Relaxed structures: TaNbS8

In TaNbS8, every Nb atom was replaced by V, Sn or Sb. Each began in the structure of TaNbS8, and the atoms and the lattice relaxed within its symmetry.

TaVS8 (P422), held on the lattice of TaNbS8, spin-polarized, relaxed in PBE (VASP):
{"group": "P422", "cell": {"a": 5.554, "c": 6.196}, "sites": [["S", "8p", 0.121, 0.341, 0.2568], ["Ta", "1a", 0, 0, 0], ["V", "1b", 0, 0, 0.5]]}
